Relaxed structures: HfSeTe

In HfSeTe, every Hf atom was replaced by Ti or Sn. Each began in the structure of HfSeTe, and the atoms and the lattice relaxed within its symmetry.

HfSeTe (P21/m), relaxed in r2SCAN+D3(BJ) (VASP):
{"group": "P2_1/m", "cell": {"a": 6.625, "b": 3.862, "c": 6.678, "beta": 91.9}, "sites": [["Hf", "2e", 0.0042, 0.25, 0.2408], ["Se", "2e", 0.2299, 0.75, 0.0918], ["Te", "2e", 0.2668, 0.25, 0.5921]]}

HfSeTe (P21/m), relaxed in rev-vdW-DF2 (VASP):
{"group": "P2_1/m", "cell": {"a": 6.58, "b": 3.834, "c": 6.639, "beta": 91.8}, "sites": [["Hf", "2e", 0.0051, 0.25, 0.2406], ["Se", "2e", 0.2376, 0.75, 0.0912], ["Te", "2e", 0.273, 0.25, 0.592]]}

TiSeTe (P21/m), relaxed in r2SCAN+D3(BJ) (VASP):
{"group": "P2_1/m", "cell": {"a": 6.356, "b": 3.651, "c": 6.395, "beta": 91.73}, "sites": [["Se", "2e", 0.0913, 0.25, 0.2359], ["Te", "2e", 0.4099, 0.25, 0.7336], ["Ti", "2e", 0.235, 0.75, 0.0048]]}

TiSeTe (P21/m), relaxed in rev-vdW-DF2 (VASP):
{"group": "P2_1/m", "cell": {"a": 6.321, "b": 3.63, "c": 6.346, "beta": 91.6}, "sites": [["Se", "2e", 0.0911, 0.25, 0.243], ["Te", "2e", 0.4108, 0.25, 0.7285], ["Ti", "2e", 0.234, 0.75, 0.0047]]}

SnSeTe (P21/m), relaxed in r2SCAN+D3(BJ) (VASP):
{"group": "P2_1/m", "cell": {"a": 6.207, "b": 4.101, "c": 7.107, "beta": 101.93}, "sites": [["Se", "2e", 0.2497, 0.75, 0.9476], ["Sn", "2e", 0.0024, 0.75, 0.2276], ["Te", "2e", 0.3249, 0.25, 0.4683]]}

SnSeTe (P21/m), relaxed in rev-vdW-DF2 (VASP):
{"group": "P2_1/m", "cell": {"a": 6.224, "b": 4.128, "c": 7.204, "beta": 102.21}, "sites": [["Se", "2e", 0.259, 0.75, 0.9519], ["Sn", "2e", 0.0025, 0.25, 0.7764], ["Te", "2e", 0.3266, 0.25, 0.4708]]}

TiSeTe (P21/m), held on the lattice of HfSeTe, relaxed in r2SCAN+D3(BJ) (VASP):
{"group": "P2_1/m", "cell": {"a": 6.625, "b": 3.862, "c": 6.678, "beta": 91.92}, "sites": [["Se", "2e", 0.2146, 0.75, 0.0943], ["Te", "2e", 0.2484, 0.25, 0.5886], ["Ti", "2e", 0.002, 0.25, 0.2325]]}

TiSeTe (P21/m), held on the lattice of HfSeTe, relaxed in rev-vdW-DF2 (VASP):
{"group": "P2_1/m", "cell": {"a": 6.579, "b": 3.834, "c": 6.639, "beta": 91.8}, "sites": [["Se", "2e", 0.2213, 0.75, 0.0945], ["Te", "2e", 0.2533, 0.25, 0.5877], ["Ti", "2e", 0.0016, 0.25, 0.2311]]}
